Computed properties of Ta6TiC7 (R-3m)

The starting structure is that of TaC (Fm-3m), with 1/7 of the Ta replaced by Ti in one ordered arrangement.

How was it computed?
r2SCAN: meta-GGA DFT (our DFT code), gave the structure
PBEsol: plane-wave DFT (our DFT code), relaxed for itself
MACE-MPA-0: machine-learned potential, relaxed for itself

Computing times, on virtual CPUs of a shared AMD EPYC server
Method | k-points | One run
r2SCAN (our DFT code) | 12×12×12 | 2 min on 2 CPUs
r2SCAN (VASP) | 12×12×12 | not given
PBEsol (our DFT code) | 12×12×12 | 2 min on 1 CPU
r2SCAN-L (VASP) | 12×12×12 | not given
LAK (VASP) | 12×12×12 | not given
HSE06 (our DFT code) | 11×11×11 | 78 s on 16 CPUs
MACE-MPA-0 | n/a | under 1 s on 1 CPU
One run is the wall time to compute the 14-atom cell from scratch, at fixed geometry with those k-points, plus any analysis of its bands, orbitals and charges, which differs between methods.

The formation energy's elemental references include diamond-cubic C. The density of states is a broadened average over interpolated bands, and can be 20% or more from the value at the Fermi level itself.

Where are the atoms?
data_Ta6TiC7
_symmetry_space_group_name_H-M 'R-3m'
_symmetry_Int_Tables_number 166
_cell_length_a 3.145
_cell_length_b 3.145
_cell_length_c 53.829
_cell_angle_alpha 90
_cell_angle_beta 90
_cell_angle_gamma 120
loop_
_atom_site_label
_atom_site_fract_x
_atom_site_fract_y
_atom_site_fract_z
C1 0 0 0.4292
C2 0 0 0.2854
C3 0 0 0
C4 0 0 0.1435
Ti1 0 0 0.5
Ta1 0 0 0.2133
Ta2 0 0 0.0718
Ta3 0 0 0.3574

What is known of its stability?
At 0 K, PBEsol finds no imaginary vibration at the zone centre.

What does the calculation predict?
Property | r2SCAN | PBEsol | MACE-MPA-0
Formation energy (eV/atom) | −0.802 | −0.735 | −0.694
Bulk modulus (GPa) | n/a | 331 | 359
Density of states within 0.4 eV of E_F (states/eV per atom) | 0.29 | 0.30 | n/a
Shear modulus (GPa) | n/a | 230 | 214